Relaxed structures: CaTiO3

Biaxial strain was applied to CaTiO3 in the (001) plane. Positive strain is tensile. The atoms and the rest of the lattice relaxed, so that the only stress is the imposed one.

CaTiO3 (I4/mcm), unstable to distortion according to a learned potential, relaxed in r2SCAN (VASP):
{"group": "I4/mcm", "cell": {"a": 5.372, "c": 7.794}, "sites": [["Ca", "4b", 0, 0.5, 0.25], ["O", "4a", 0, 0, 0.25], ["O", "8h", 0.192, 0.308, 0], ["Ti", "4c", 0, 0, 0]]}

CaTiO3 (I4/mcm), -1.5% biaxial strain in the (001) plane, relaxed in r2SCAN (VASP):
{"group": "I4/mcm", "cell": {"a": 5.292, "c": 7.871}, "sites": [["Ca", "4b", 0, 0.5, 0.25], ["O", "4a", 0, 0, 0.25], ["O", "8h", 0.188, 0.312, 0], ["Ti", "4c", 0, 0, 0]]}

CaTiO3 (I4/mcm), -1.5% biaxial strain in the (001) plane, relaxed in PBEsol (Quantum ESPRESSO):
{"group": "I4/mcm", "cell": {"a": 5.261, "c": 7.834}, "sites": [["Ca", "4b", 0, 0.5, 0.25], ["O", "4a", 0, 0, 0.25], ["O", "8h", 0.1853, 0.3147, 0], ["Ti", "4c", 0, 0, 0]]}

CaTiO3 (I4/mcm), -3% biaxial strain in the (001) plane, relaxed in r2SCAN (VASP):
{"group": "I4/mcm", "cell": {"a": 5.211, "c": 7.955}, "sites": [["Ca", "4b", 0, 0.5, 0.25], ["O", "4a", 0, 0, 0.25], ["O", "8h", 0.1839, 0.3161, 0], ["Ti", "4c", 0, 0, 0]]}

CaTiO3 (I4/mcm), -3% biaxial strain in the (001) plane, relaxed in PBEsol (Quantum ESPRESSO):
{"group": "I4/mcm", "cell": {"a": 5.181, "c": 7.914}, "sites": [["Ca", "4b", 0, 0.5, 0.25], ["O", "4a", 0, 0, 0.25], ["O", "8h", 0.1811, 0.3189, 0], ["Ti", "4c", 0, 0, 0]]}

CaTiO3 (I4/mcm), -4.5% biaxial strain in the (001) plane, relaxed in r2SCAN (VASP):
{"group": "I4/mcm", "cell": {"a": 5.131, "c": 8.045}, "sites": [["Ca", "4b", 0, 0.5, 0.25], ["O", "4a", 0, 0, 0.25], ["O", "8h", 0.1797, 0.3203, 0], ["Ti", "4c", 0, 0, 0]]}

CaTiO3 (I4/mcm), -4.5% biaxial strain in the (001) plane, relaxed in PBEsol (Quantum ESPRESSO):
{"group": "I4/mcm", "cell": {"a": 5.101, "c": 8.0}, "sites": [["Ca", "4b", 0, 0.5, 0.25], ["O", "4a", 0, 0, 0.25], ["O", "8h", 0.177, 0.323, 0], ["Ti", "4c", 0, 0, 0]]}

CaTiO3 (I4/mcm), -4.5% biaxial strain in the (001) plane, other dimensions held, relaxed in r2SCAN (VASP):
{"group": "I4/mcm", "cell": {"a": 5.131, "c": 7.794}, "sites": [["Ca", "4b", 0, 0.5, 0.25], ["O", "4a", 0, 0, 0.25], ["O", "8h", 0.1809, 0.3191, 0], ["Ti", "4c", 0, 0, 0]]}

CaTiO3 (I4/mcm), -4.5% biaxial strain in the (001) plane, other dimensions held, relaxed in PBEsol (Quantum ESPRESSO):
{"group": "I4/mcm", "cell": {"a": 5.101, "c": 7.759}, "sites": [["Ca", "4b", 0, 0.5, 0.25], ["O", "4a", 0, 0, 0.25], ["O", "8h", 0.178, 0.322, 0], ["Ti", "4c", 0, 0, 0]]}
